Relaxed structures: GeSi11

In GeSi11, one Si atom in 33 (site 4 of 6) was replaced by B, Ga or As. All runs used one cell of 36 atoms, in which the atoms and the lattice relaxed.

GeSi11 (P1), relaxed in PBE (GPAW):
36
Lattice="3.6878 -2.75 7.3741 -2.4592 5.4964 7.373 -6.1447 -8.2447 0.0012" pbc="T T T"
Si -2.462 -4.121 1.239
Si -0.62 -2.772 1.873
Si -4.914 -6.871 2.47
Si -3.075 -5.504 3.075
Si -1.229 -1.376 3.687
Si -5.528 -2.755 4.3
Si 0.618 -0.008 4.3
Si -3.688 -9.62 4.906
Si -3.689 -4.123 4.905
Si -1.838 -2.772 5.501
Si -1.839 2.725 5.501
Si 0.005 -4.122 6.136
Si -6.142 -1.373 6.136
Si 0.004 1.375 6.135
Si -4.33 -5.468 6.748
Si 1.815 -2.721 6.747
Si -4.331 0.029 6.747
Ge -2.458 -6.87 7.375
Ge -2.458 -1.373 7.374
Ge -2.459 4.124 7.373
Si -0.585 -5.469 8.001
Si -6.732 -2.72 8.001
Si -0.586 0.028 8
Si -4.92 -4.122 8.613
Si 1.225 -1.374 8.612
Si -3.078 -8.269 9.248
Si -3.078 -2.772 9.247
Si -1.227 -4.124 9.843
Si -1.228 1.373 9.843
Si -5.534 -5.505 10.448
Si 0.612 -2.757 10.448
Si -3.687 -6.874 11.062
Si -3.688 -1.377 11.061
Si -1.841 -0.008 11.673
Si -0.001 -1.376 12.278
Si -4.296 -2.773 12.875

B substituting for Si (site 4 of 6) in GeSi11 (P1), 1 in 33, relaxed in PBE (GPAW):
36
Lattice="3.6651 -2.7267 7.3283 -2.4369 5.4288 7.3159 -6.0907 -8.1471 0.0034" pbc="T T T"
Si -2.455 -4.113 1.29
Si -0.616 -2.751 1.867
Si -4.803 -6.773 2.474
Si -2.829 -5.599 3.128
Si -1.222 -1.371 3.695
Si -5.447 -2.74 4.256
Si 0.628 -0.006 4.269
Si -3.619 -4.13 4.841
Si -3.595 -9.463 4.87
Si -1.852 2.693 5.43
Si -1.823 -2.76 5.515
Si -6.108 -1.319 6.046
Si 0.017 -4.134 6.063
Si -0.004 1.371 6.098
Si -4.274 -5.383 6.722
Si 1.816 -2.698 6.664
Si -4.285 0.032 6.703
Ge -2.404 -6.812 7.255
Ge -2.439 4.075 7.318
Ge -2.461 -1.383 7.401
Si -6.67 -2.665 7.918
Si -0.579 -5.407 7.973
Si -0.576 0.02 7.95
Si 1.238 -1.379 8.549
Si -4.857 -4.027 8.584
Si -2.992 -8.183 9.152
Si -3.123 -2.594 9.4
Si -1.265 -4.039 9.783
Si -1.253 1.298 9.816
Si -5.508 -5.452 10.369
Si 0.613 -2.741 10.385
Si -3.644 -6.793 10.958
B -3.654 -1.368 10.988
Si -2.031 -0.175 11.524
Si -0.065 -1.354 12.176
Si -4.167 -2.598 12.569

Ga substituting for Si (site 4 of 6) in GeSi11 (P1), 1 in 33, relaxed in PBE (GPAW):
36
Lattice="3.7064 -2.7617 7.393 -2.4667 5.4997 7.3821 -6.1518 -8.2454 0.002" pbc="T T T"
Si -2.475 -4.118 1.232
Si -0.613 -2.784 1.877
Si -4.935 -6.86 2.472
Si -3.11 -5.48 3.062
Si -1.229 -1.37 3.677
Si -5.545 -2.739 4.315
Si 0.631 -0.014 4.304
Si -3.69 -9.638 4.935
Si -3.708 -4.114 4.904
Si -1.831 -2.776 5.484
Si -1.823 2.718 5.524
Si 0.013 -4.121 6.142
Si 0.015 1.363 6.146
Si -6.17 -1.376 6.168
Si -4.321 -5.483 6.749
Si 1.822 -2.732 6.779
Si -4.339 0.023 6.754
Ge -2.458 -6.888 7.407
Ge -2.46 -1.387 7.37
Ge -2.466 4.128 7.387
Si -0.568 -5.482 7.997
Si -6.726 -2.734 8.033
Si -0.59 0.023 8.015
Si -4.904 -4.137 8.623
Si 1.219 -1.375 8.635
Si -3.053 -2.803 9.228
Si -3.089 -8.28 9.283
Si -1.217 -4.144 9.851
Si -1.213 1.38 9.866
Si -5.518 -5.502 10.471
Si 0.62 -2.765 10.472
Si -3.684 -6.882 11.103
Ga -3.696 -1.366 11.084
Si -1.79 0.01 11.704
Si 0.02 -1.374 12.312
Si -4.304 -2.807 12.931

As substituting for Si (site 4 of 6) in GeSi11 (P1), 1 in 33, relaxed in PBE (GPAW):
36
Lattice="3.6761 -2.7448 7.3901 -2.4631 5.4804 7.3928 -6.1517 -8.2345 0.0124" pbc="T T T"
Si -2.455 -4.11 1.241
Si -0.625 -2.758 1.884
Si -4.933 -6.882 2.482
Si -3.145 -5.452 3.069
Si -1.233 -1.375 3.702
Si -5.54 -2.765 4.315
Si 0.607 -0.005 4.312
Si -3.718 -9.619 4.918
Si -3.696 -4.116 4.945
Si -1.845 -2.765 5.516
Si -1.843 2.718 5.513
Si -0.014 -4.11 6.168
Si -6.135 -1.391 6.159
Si -0.005 1.368 6.15
Si -4.35 -5.463 6.775
Si 1.807 -2.714 6.764
Si -4.344 0.026 6.769
Ge -2.476 -6.85 7.413
Ge -2.46 -1.359 7.388
Ge -2.466 4.106 7.391
Si -0.6 -5.458 8.03
Si -6.75 -2.722 8.025
Si -0.584 0.029 8.018
Si -4.952 -4.132 8.645
Si 1.216 -1.379 8.634
Si -3.073 -2.815 9.216
Si -3.098 -8.262 9.28
Si -1.228 -4.13 9.887
Si -1.239 1.37 9.852
Si -5.55 -5.509 10.486
Si 0.603 -2.753 10.471
Si -3.707 -6.876 11.098
As -3.7 -1.384 11.096
Si -1.794 0.032 11.725
Si -0.005 -1.396 12.314
Si -4.336 -2.819 12.971
